Relaxed structures: Ba3ZrTi2O9

Shear strain was applied to Ba3ZrTi2O9 between [0001] and [1-100]. The strain is the decrease of the right angle between them, in hundredths of a radian. Indices refer to the conventional cell of the ordered crystal (P-3m1). On the cubic axes of the simpler crystal in which Ti and Zr aren't told apart, [0001] is of the type <111> and [1-100] is of the type <211>. Only the atoms relaxed in the strained cells.

Ba3ZrTi2O9 (P-3m1), +1.5% shear strain between [0001] and [1-100], relaxed in PBEsol (Quantum ESPRESSO):
{"group": "C2/m", "cell": {"a": 9.903, "b": 5.717, "c": 7.012, "beta": 90.86}, "sites": [["Ba", "2c", 0, 0, 0.5], ["Ba", "4i", 0.1669, 0.5, 0.1719], ["O", "2d", 0, 0.5, 0.5], ["O", "4f", 0.25, 0.25, 0.5], ["O", "4i", 0.1722, 0, 0.1739], ["O", "8j", 0.0859, 0.2575, 0.8262], ["Ti", "4i", 0.1665, 0.5, 0.6621], ["Zr", "2a", 0, 0, 0]]}

Ba3ZrTi2O9 (P-3m1), +3% shear strain between [0001] and [1-100], relaxed in PBEsol (Quantum ESPRESSO):
{"group": "C2/m", "cell": {"a": 9.904, "b": 5.717, "c": 7.012, "beta": 91.72}, "sites": [["Ba", "2c", 0, 0, 0.5], ["Ba", "4i", 0.1672, 0.5, 0.1718], ["O", "2d", 0, 0.5, 0.5], ["O", "4f", 0.25, 0.25, 0.5], ["O", "4i", 0.1725, 0, 0.1739], ["O", "8j", 0.0858, 0.2572, 0.8262], ["Ti", "4i", 0.1663, 0.5, 0.6621], ["Zr", "2a", 0, 0, 0]]}

Ba3ZrTi2O9 (P-3m1), +4.5% shear strain between [0001] and [1-100], relaxed in PBEsol (Quantum ESPRESSO):
{"group": "C2/m", "cell": {"a": 9.905, "b": 5.717, "c": 7.013, "beta": 92.58}, "sites": [["Ba", "2c", 0, 0, 0.5], ["Ba", "4i", 0.1674, 0.5, 0.1717], ["O", "2d", 0, 0.5, 0.5], ["O", "4f", 0.25, 0.25, 0.5], ["O", "4i", 0.1729, 0, 0.1738], ["O", "8j", 0.0857, 0.2569, 0.8262], ["Ti", "4i", 0.1661, 0.5, 0.6621], ["Zr", "2a", 0, 0, 0]]}
